Co6SiGe3 (Cm)

This crystal was modelled from Co3Si2 (P-3m1) by replacing 75% of the Si by Ge in an ordered pattern.

Method
r2SCAN: meta-GGA DFT (VASP), gave the structure
PBEsol: plane-wave DFT (VASP), relaxed for itself
MACE-MPA-0: machine-learned potential, relaxed for itself

Computing times, on virtual CPUs of a shared Intel Xeon server
Method | k-points | One run
r2SCAN (VASP) | 8×8×8 | not given
r2SCAN (GPAW) | 8×8×8 | 17 min on 8 CPUs
PBEsol (VASP) | 8×8×8 | not given
MACE-MPA-0 | n/a | under 1 s on 1 CPU
One run is the wall time to compute the 10-atom cell from scratch, at fixed geometry with those k-points, plus any analysis of its bands, orbitals and charges, which differs between methods.

The properties listed below are for a state with no moment on Co. The density of states is a broadened average over interpolated bands, and can be 20% or more from the value at the Fermi level itself.

Structure
The crystal is monoclinic (Cm). Its primitive cell in extended XYZ format, in Å:
10
Lattice="3.824 0 0 -1.912 3.3168 4.8071 -1.912 -3.3118 4.8037" pbc="T T T"
Ge 0 2.205 3.845
Ge 1.912 -1.096 3.848
Ge -1.912 1.1 5.789
Si 0 -2.2 5.731
Co 0 0.015 0.034
Co 0 -0.013 4.827
Co -1.912 -1.146 6.347
Co 1.912 -1.058 1.544
Co 1.912 1.108 3.194
Co 0 -2.208 3.282

Properties
Property | r2SCAN | PBEsol | MACE-MPA-0
Formation energy (eV/atom) | −0.022 | −0.209 | −0.125
Volume per atom (Å³) | 12.18 | 12.12 | 12.57
Bulk modulus (GPa) | n/a | n/a | 177
Density of states within 0.4 eV of E_F (states/eV per atom) | 0.47 | 0.63 | n/a

It has no band gap in r2SCAN, and the states at the Fermi level are mainly Co d.

Stability
At 0 K, MACE-MPA-0 finds no imaginary vibration in a supercell of 80 atoms. Its r2SCAN energy of mixing from Co3Si2 and Co3Ge2 in the P-3m1 structure is +9 meV/atom.